Relaxed structures: GeSiO4

Biaxial strain was applied to GeSiO4 in the (010) plane. Positive strain is tensile. Indices refer to the conventional cell of the ordered crystal (C2221). On the tetragonal axes of the simpler crystal in which Si and Ge aren't told apart, (010) is of the type {110}. The atoms and the rest of the lattice relaxed, so that the only stress is the imposed one.

GeSiO4 (C2221), -1% biaxial strain in the (010) plane, relaxed in PBEsol:
{"group": "C222_1", "cell": {"a": 6.994, "b": 7.089, "c": 6.937}, "sites": [["Ge", "4a", 0.183, 0, 0], ["O", "8c", 0.0357, 0.1907, 0.9435], ["O", "8c", 0.1842, 0.45, 0.7064], ["Si", "4b", 0, 0.3159, 0.75]]}

GeSiO4 (C2221), -0.5% biaxial strain in the (010) plane, relaxed in PBEsol:
{"group": "C222_1", "cell": {"a": 7.03, "b": 7.08, "c": 6.972}, "sites": [["Ge", "4a", 0.1847, 0, 0], ["O", "8c", 0.0375, 0.1901, 0.9424], ["O", "8c", 0.1831, 0.4492, 0.7051], ["Si", "4b", 0, 0.3151, 0.75]]}

GeSiO4 (C2221), +1% biaxial strain in the (010) plane, other dimensions held, relaxed in PBEsol:
{"group": "C222_1", "cell": {"a": 7.07, "b": 7.136, "c": 7.077}, "sites": [["Ge", "4b", 0, 0.1897, 0.75], ["O", "8c", 0.0541, 0.3205, 0.5492], ["O", "8c", 0.1877, 0.0431, 0.8113], ["Si", "4a", 0.1881, 0.5, 0.5]]}
